Relaxed structures: In2GaTe2Se

Films of In2GaTe2Se with (11-20) faces were cut to different thicknesses. Each has the bulk's composition, and bare surfaces. The in-plane lattice was held at the bulk's, and all atoms relaxed.

The (11-20) surface of In2GaTe2Se (P3m1), 4.2 Å film, relaxed in PBEsol (VASP):
12
Lattice="10.1882 0 0 0 7.3068 0 0 0 15.1098" pbc="T T F"
Te 8.45 0.588 6.138
Te 4.906 3.554 6.158
In 10.181 3.49 6.514
Se 2 6.962 6.462
In 6.807 5.753 7.173
Ga 3.315 1.574 7.458
Ga 3.315 5.227 7.651
In 6.807 2.099 7.937
Se 2 3.309 8.647
In 10.181 7.143 8.596
Te 8.45 4.241 8.972
Te 4.906 7.207 8.951

The (11-20) surface of In2GaTe2Se (P3m1), 6.3 Å film, relaxed in PBEsol (VASP):
18
Lattice="10.1882 0 0 0 7.3068 0 0 0 17.2197" pbc="T T F"
In 0.586 3.485 6.191
Ga 2.972 1.269 6.447
Te 8.405 0.954 6.462
Te 4.964 3.94 6.557
Se 1.78 6.103 6.775
In 6.782 6.039 6.975
In 0.11 0.028 8.61
Te 4.821 0.251 8.61
Se 1.676 2.316 8.61
In 6.738 2.483 8.61
Te 8.771 4.578 8.61
Ga 3.32 5.218 8.61
In 6.782 6.039 10.245
Se 1.78 6.103 10.445
Te 4.964 3.94 10.663
Te 8.405 0.954 10.758
Ga 2.972 1.269 10.773
In 0.586 3.485 11.028

The (11-20) surface of In2GaTe2Se (P3m1), 8.4 Å film, relaxed in PBEsol (VASP):
24
Lattice="10.1882 0 0 0 7.3068 0 0 0 19.3295" pbc="T T F"
Te 8.697 1.294 6.003
In 6.788 6.081 6.152
Te 4.206 3.383 6.416
Se 2.039 6.826 6.381
In 0.539 3.47 7.058
Ga 3.266 1.245 7.627
Ga 3.314 5.379 7.932
In 6.828 2.421 7.971
In 10.079 7.277 8.158
Te 8.444 4.917 8.595
Te 5.221 7.141 8.685
Se 1.709 1.712 9.429
Se 1.709 5.366 9.9
Te 5.221 3.488 10.644
Te 8.444 1.264 10.735
In 10.079 3.624 11.172
Ga 3.314 1.725 11.397
In 6.828 6.074 11.359
Ga 3.266 4.899 11.702
In 0.539 7.124 12.272
Se 2.039 3.173 12.949
Te 4.206 7.037 12.913
In 6.788 2.428 13.178
Te 8.697 4.948 13.326
